Relaxed structures: RuWO5

One point defect at a time was put into RuWO5: O vacancy (next to 2 O, 1 Ru and 2 W); Ru-on-W antisite. The perfect cell has 28 atoms. Its lattice was held, and the atoms relaxed.

RuWO5 (Pmma), relaxed in r2SCAN+rVV10:
{"group": "Pmma", "cell": {"a": 6.844, "b": 3.725, "c": 6.205}, "sites": [["O", "2b", 0, 0.5, 0], ["O", "2e", 0.25, 0, 0.8514], ["O", "2f", 0.25, 0.5, 0.5501], ["O", "4i", 0.0518, 0, 0.323], ["Ru", "2a", 0, 0, 0], ["W", "2e", 0.25, 0, 0.5395]]}

A neutral O vacancy (next to 2 O, 1 Ru and 2 W) in RuWO5 (Pmma), 28-atom cell, relaxed in r2SCAN:
27
Lattice="-3.7319 0 6.2109 3.7319 0 6.2109 -3.7319 6.8726 0" pbc="T T T"
O -3.732 6.853 0.876
O 0 2.041 2.021
O -3.732 4.862 1.959
W -3.732 6.785 2.788
W -3.732 3.526 3.393
O -1.838 3.507 3.371
W 0 3.256 3.452
O -3.732 5.483 4.103
O 0 1.403 4.228
O -3.732 3.475 5.33
O 0 3.377 5.368
Ru -3.732 1.731 6.228
Ru 0 5.128 6.19
O -1.866 1.699 6.25
Ru 0 1.696 6.281
O 1.866 1.699 6.25
O -5.535 5.111 6.339
O -1.929 5.111 6.339
Ru -3.732 5.091 6.495
O -3.732 6.848 7.31
O 0 2.18 8.241
O -1.872 0.062 9.075
O 1.872 0.062 9.075
W 0 0.079 9.175
O -1.894 3.507 9.582
O -3.732 5.371 10.197
O 0 1.448 10.448

A neutral O vacancy (next to 2 O, 1 Ru and 2 W) in RuWO5 (Pmma), 28-atom cell, relaxed in PBEsol:
27
Lattice="-3.729 0 6.2027 3.729 0 6.2027 -3.729 6.8206 0" pbc="T T T"
O -3.729 6.804 0.873
O 0 2.018 2.012
O -3.729 4.831 1.966
W -3.729 6.747 2.795
W 0 3.275 3.437
W -3.729 3.489 3.411
O -1.845 3.464 3.365
O -3.729 5.43 4.122
O 0 1.404 4.224
O 0 3.363 5.364
O -3.729 3.451 5.351
Ru -3.729 1.719 6.226
O -1.865 1.688 6.235
O 1.865 1.688 6.235
Ru 0 5.091 6.192
Ru 0 1.684 6.258
O -5.55 5.074 6.331
O -1.908 5.074 6.331
Ru -3.729 5.059 6.481
O -3.729 6.803 7.258
O 0 2.112 8.229
O -1.865 0.041 9.055
O 1.865 0.041 9.055
W 0 0.096 9.132
O -1.884 3.464 9.568
O -3.729 5.324 10.214
O 0 1.466 10.436

A neutral O vacancy (next to 2 O, 1 Ru and 2 W) in RuWO5 (Pmma), 28-atom cell, relaxed in r2SCAN+rVV10:
27
Lattice="-3.725 0 6.2054 3.725 0 6.2054 -3.725 6.8442 0" pbc="T T T"
O -3.725 6.825 0.876
O 0 2.029 2.017
O -3.725 4.841 1.96
W -3.725 6.76 2.786
W 0 3.253 3.444
W -3.725 3.51 3.397
O -1.837 3.492 3.368
O -3.725 5.46 4.108
O 0 1.396 4.223
O -3.725 3.462 5.331
O 0 3.365 5.358
Ru -3.725 1.724 6.223
O -1.863 1.692 6.242
O 1.863 1.692 6.242
Ru 0 5.107 6.184
Ru 0 1.687 6.271
O -5.528 5.089 6.335
O -1.922 5.089 6.335
Ru -3.725 5.068 6.495
O -3.725 6.82 7.298
O 0 2.161 8.233
O -1.867 0.06 9.064
O 1.867 0.06 9.064
W 0 0.083 9.161
O -1.888 3.492 9.573
O -3.725 5.348 10.196
O 0 1.451 10.438

A neutral Ru-on-W antisite in RuWO5 (Pmma), 28-atom cell, relaxed in r2SCAN (doubtful: the result may have an error that comes from the set-up or the analysis):
28
Lattice="-3.7319 0 6.2109 3.7319 0 6.2109 -3.7319 6.8726 0" pbc="T T T"
O -3.748 6.864 0.936
O -3.748 4.762 1.991
O -0.016 1.991 2.175
W -0.016 0.012 2.956
W -3.748 3.446 3.437
O -1.885 3.539 3.446
Ru -0.016 3.717 3.351
O -3.748 5.395 4.207
O -0.016 0.996 4.434
O -3.748 3.432 5.424
O -0.016 3.391 5.364
Ru -0.016 5.132 6.235
O -5.619 5.167 6.212
Ru -3.748 5.166 6.228
O -1.876 5.167 6.212
O -1.897 1.737 6.304
Ru -0.016 1.741 6.26
O 1.866 1.737 6.304
Ru -3.748 1.724 6.365
O -0.016 0.034 7.123
O -3.748 4.899 8.138
O -0.016 2.058 8.263
O -5.6 6.831 9.001
O -1.895 6.831 9.001
W -0.016 0.089 9.083
O -1.878 3.539 9.657
O -3.748 5.565 10.446
O -0.016 1.408 10.473

A neutral Ru-on-W antisite in RuWO5 (Pmma), 28-atom cell, relaxed in PBEsol (doubtful: the result may have an error that comes from the set-up or the analysis):
28
Lattice="-3.729 0 6.2027 3.729 0 6.2027 -3.729 6.8206 0" pbc="T T T"
O -3.745 6.814 0.93
O -3.745 4.767 2.001
O -0.016 1.989 2.166
W -3.745 6.811 2.943
Ru -0.016 3.663 3.343
W -3.745 3.408 3.442
O -1.883 3.505 3.429
O -3.745 5.341 4.217
O -0.016 0.989 4.431
O -0.016 3.373 5.347
O -3.745 3.404 5.421
Ru -0.016 1.722 6.236
O -5.614 5.129 6.211
Ru -3.745 5.127 6.224
O -1.875 5.129 6.211
Ru -0.016 5.1 6.227
Ru -3.745 1.715 6.348
O -1.893 1.725 6.29
O 1.862 1.725 6.29
O -0.016 0.032 7.106
O -3.745 4.886 8.145
O -0.016 2.031 8.244
O -5.598 6.793 8.998
O -1.891 6.793 8.998
W -0.016 0.077 9.062
O -1.877 3.505 9.632
O -3.745 5.502 10.441
O -0.016 1.407 10.469

A neutral Ru-on-W antisite in RuWO5 (Pmma), 28-atom cell, relaxed in r2SCAN+rVV10 (doubtful: the result may have an error that comes from the set-up or the analysis):
28
Lattice="-3.725 0 6.2054 3.725 0 6.2054 -3.725 6.8442 0" pbc="T T T"
O -3.741 6.836 0.936
O -3.741 4.748 1.993
O -0.016 1.986 2.173
W -0.016 0.008 2.95
Ru -0.016 3.696 3.348
W -3.741 3.428 3.438
O -1.882 3.521 3.444
O -3.741 5.373 4.207
O -0.016 0.997 4.428
O -3.741 3.418 5.419
O -0.016 3.38 5.354
O -5.608 5.147 6.208
Ru -3.741 5.146 6.223
O -1.873 5.147 6.208
Ru -0.016 5.113 6.229
O -1.893 1.731 6.298
Ru -0.016 1.734 6.251
O 1.861 1.731 6.298
Ru -3.741 1.718 6.358
O -0.016 0.034 7.115
O -3.741 4.881 8.134
O -0.016 2.046 8.255
O -5.591 6.8 8.988
O -1.89 6.8 8.988
W -0.016 0.086 9.073
O -1.874 3.521 9.649
O -3.741 5.543 10.441
O -0.016 1.402 10.468
